Orthorhombic Y2Au2Zn from first principles

Y2Au2Zn was built from Y2Cu2Ga (Cmmm) by replacing Cu by Au, then replacing Ga by Zn.

How was it computed?
We optimised the atoms and lattice with plane-wave r2SCAN, keeping the symmetry. For comparison we relaxed it with the hybrid HSE06, PBEsol and the machine-learned potential PET-MAD-S 1.6.

Computing times, on virtual CPUs of a shared AMD EPYC server
Method | k-points | One run
r2SCAN | 9×9×11 | 68 s on 1 CPU
PBEsol | 9×9×11 | 53 s on 1 CPU
HSE06 | 7×7×9 | 43 s on 6 CPUs
PET-MAD-S 1.6 | n/a | under 1 s on 1 CPU
One run is the wall time to compute the 5-atom cell from scratch, at fixed geometry with those k-points, plus any analysis of its bands, orbitals and charges, which differs between methods.

A machine-learned potential finds that this structure, once disturbed, distorts and gains at least 6 meV per atom. HSE06 tends to make a metal's bands too wide and its moments too large, so a GGA is often nearer to measurement. The density of states is a broadened average over interpolated bands, and can be 20% or more from the value at the Fermi level itself.

What does the calculation predict?
Property | r2SCAN | HSE06 | PBEsol | PET-MAD-S 1.6
Formation energy (eV/atom) | −0.729 | −0.708 | −0.671 | −0.726
Volume per atom (Å³) | 22.45 | 22.83 | 21.77 | 22.44
Bulk modulus (GPa) | n/a | n/a | 78 | 78
Density of states at E_F (states/eV per atom) | 0.71 | 0.52 | 0.75 | n/a
Shear modulus (GPa) | n/a | n/a | 17 | 30
Debye temperature from elasticity (K) | n/a | n/a | 159 | 211
Highest phonon at Γ (cm⁻¹) | 178 | 178 | 184 | 186

It has no band gap in r2SCAN, and the states at the Fermi level are mainly Y d. It has none in HSE06 either.

What is known of its stability?
At 0 K, r2SCAN finds no imaginary vibration at the zone centre, though HSE06 finds almost no stiffness against one strain.

Where are the atoms?
Orthorhombic, Cmmm (No. 65), with a = 4.429 Å, b = 14.134 Å, c = 3.586 Å
Au 4j (0, 0.3123, 1/2)
Zn 2c (0, 1/2, 1/2)
Y 4i (0, 0.1270, 0)